Crystal record: Na2PtSi2 (P-3m1)

Na2PtSi2 was built from Cs2PtC2 (P-3m1) by replacing Cs by Rb, then replacing C by Si, then replacing Rb by Na.

Method
VASP relaxed the cell in r2SCAN, with PBE PAW potentials (Na_pv, Si, Pt), a 450 eV cutoff, Gaussian smearing of 0.02 eV. A copy was also relaxed with PBE (Quantum ESPRESSO), the machine-learned potential PET-MAD-S 1.6 and WC (GPAW).

Computing times, on virtual CPUs of a shared server
Method | k-points | One run
r2SCAN (VASP) | 5×5×4 | not given
r2SCAN (GPAW) | 5×5×4 | 68 s on 2 CPUs
PBE (Quantum ESPRESSO) | 5×5×4 | not given
WC (GPAW) | 5×5×4 | 30 s on 2 CPUs
TPSS (Quantum ESPRESSO) | 5×5×4 | not given
PET-MAD-S 1.6 | n/a | under 1 s on 1 CPU
One run is the wall time to compute the 5-atom cell from scratch, at fixed geometry with those k-points, plus any analysis of its bands, orbitals and charges, which differs between methods.

A machine-learned potential finds that this structure, once disturbed, distorts and gains at least 243 meV per atom.

Structure
The crystal is trigonal (P-3m1). Its primitive cell in extended XYZ format, in Å:
5
Lattice="5.0118 0 0 -2.5059 4.3403 0 0 0 6.5816" pbc="T T T"
Si 0 0 2.23
Si 0 0 4.352
Na 0 2.894 1.103
Na 2.506 1.447 5.479
Pt 0 0 0

Properties
Property | Method and value
Formation energy (eV/atom) | r2SCAN gives 0.028, PBE gives 0.064, PET-MAD-S 1.6 gives 0.038, WC gives 0.140
Volume per atom (Å³) | r2SCAN gives 28.63, PBE gives 29.58, PET-MAD-S 1.6 gives 28.84, WC gives 28.79

It has no band gap in r2SCAN.

Stability
At 0 K, PET-MAD-S 1.6 finds almost no stiffness against one strain. In r2SCAN it is unstable against its elements.